Relaxed structures: YbCu2Si2

Films of YbCu2Si2 with (100) faces were cut to different thicknesses. Each has the bulk's composition, and bare surfaces. The in-plane lattice was held at the bulk's, and all atoms relaxed.

YbCu2Si2 (I4/mmm), relaxed in r2SCAN:
{"group": "I4/mmm", "cell": {"a": 3.96, "c": 9.883}, "sites": [["Cu", "4d", 0, 0.5, 0.25], ["Si", "4e", 0, 0, 0.382], ["Yb", "2a", 0, 0, 0]]}

YbCu2Si2 (I4/mmm), relaxed in PBEsol:
{"group": "I4/mmm", "cell": {"a": 3.924, "c": 9.847}, "sites": [["Cu", "4d", 0, 0.5, 0.25], ["Si", "4e", 0, 0, 0.382], ["Yb", "2a", 0, 0, 0]]}

The (100) surface of YbCu2Si2 (I4/mmm), 3.9 Å film, relaxed in r2SCAN:
10
Lattice="9.8862 0 0 0 3.9595 0 0 0 14.962" pbc="T T F"
Si 1.187 1.98 6.376
Si 8.699 1.98 6.376
Yb 4.943 1.98 6.635
Cu 2.358 0 6.709
Cu 7.528 0 6.709
Yb 0 0 8.327
Cu 2.585 1.98 8.253
Cu 7.301 1.98 8.253
Si 3.756 0 8.586
Si 6.13 0 8.586

The (100) surface of YbCu2Si2 (I4/mmm), 3.9 Å film, relaxed in PBEsol:
10
Lattice="9.8468 0 0 0 3.9238 0 0 0 14.962" pbc="T T F"
Si 1.189 1.962 6.365
Si 8.658 1.962 6.365
Cu 2.371 0 6.695
Cu 7.476 0 6.695
Yb 4.923 1.962 6.659
Yb 0 0 8.303
Cu 2.552 1.962 8.267
Cu 7.295 1.962 8.267
Si 3.735 0 8.597
Si 6.112 0 8.597

The (100) surface of YbCu2Si2 (I4/mmm), 5.9 Å film, relaxed in r2SCAN:
15
Lattice="9.8862 0 0 0 3.9595 0 0 0 16.9239" pbc="T T F"
Si 1.168 1.98 6.316
Si 8.719 1.98 6.316
Cu 2.339 0 6.643
Cu 7.547 0 6.643
Yb 4.943 1.98 6.553
Yb 0 0 8.462
Si 3.761 0 8.462
Si 6.126 0 8.462
Cu 2.421 1.98 8.462
Cu 7.465 1.98 8.462
Cu 2.339 0 10.281
Cu 7.547 0 10.281
Yb 4.943 1.98 10.371
Si 1.168 1.98 10.608
Si 8.719 1.98 10.608

The (100) surface of YbCu2Si2 (I4/mmm), 5.9 Å film, relaxed in PBEsol:
15
Lattice="9.8468 0 0 0 3.9238 0 0 0 16.9239" pbc="T T F"
Si 1.169 1.962 6.327
Si 8.678 1.962 6.327
Cu 2.351 0 6.636
Cu 7.496 0 6.636
Yb 4.923 1.962 6.563
Yb 0 0 8.462
Si 3.745 0 8.462
Si 6.102 0 8.462
Cu 2.401 1.962 8.462
Cu 7.446 1.962 8.462
Cu 2.351 0 10.288
Cu 7.496 0 10.288
Yb 4.923 1.962 10.36
Si 1.169 1.962 10.597
Si 8.678 1.962 10.597

The (100) surface of YbCu2Si2 (I4/mmm), 7.8 Å film, relaxed in r2SCAN:
20
Lattice="9.8862 0 0 0 3.9595 0 0 0 18.8859" pbc="T T F"
Si 1.169 1.98 6.329
Si 8.718 1.98 6.329
Cu 2.337 0 6.644
Cu 7.549 0 6.644
Yb 4.943 1.98 6.57
Yb 0 0 8.447
Cu 2.453 1.98 8.41
Cu 7.433 1.98 8.41
Si 3.774 0 8.461
Si 6.112 0 8.461
Si 1.169 1.98 10.425
Yb 4.943 1.98 10.439
Si 8.717 1.98 10.425
Cu 2.49 0 10.475
Cu 7.396 0 10.475
Cu 2.606 1.98 12.242
Cu 7.28 1.98 12.242
Yb 0 0 12.315
Si 3.774 0 12.556
Si 6.112 0 12.556

The (100) surface of YbCu2Si2 (I4/mmm), 7.8 Å film, relaxed in PBEsol:
20
Lattice="9.8468 0 0 0 3.9238 0 0 0 18.8859" pbc="T T F"
Si 1.169 1.962 6.348
Si 8.678 1.962 6.348
Cu 2.347 0 6.649
Cu 7.5 0 6.649
Yb 4.923 1.962 6.592
Yb 0 0 8.448
Cu 2.442 1.962 8.417
Cu 7.405 1.962 8.417
Si 3.759 0 8.477
Si 6.088 0 8.477
Si 1.164 1.962 10.409
Yb 4.923 1.962 10.438
Si 8.682 1.962 10.409
Cu 2.481 0 10.468
Cu 7.366 0 10.468
Cu 2.576 1.962 12.237
Cu 7.271 1.962 12.237
Yb 0 0 12.294
Si 3.755 0 12.538
Si 6.092 0 12.538
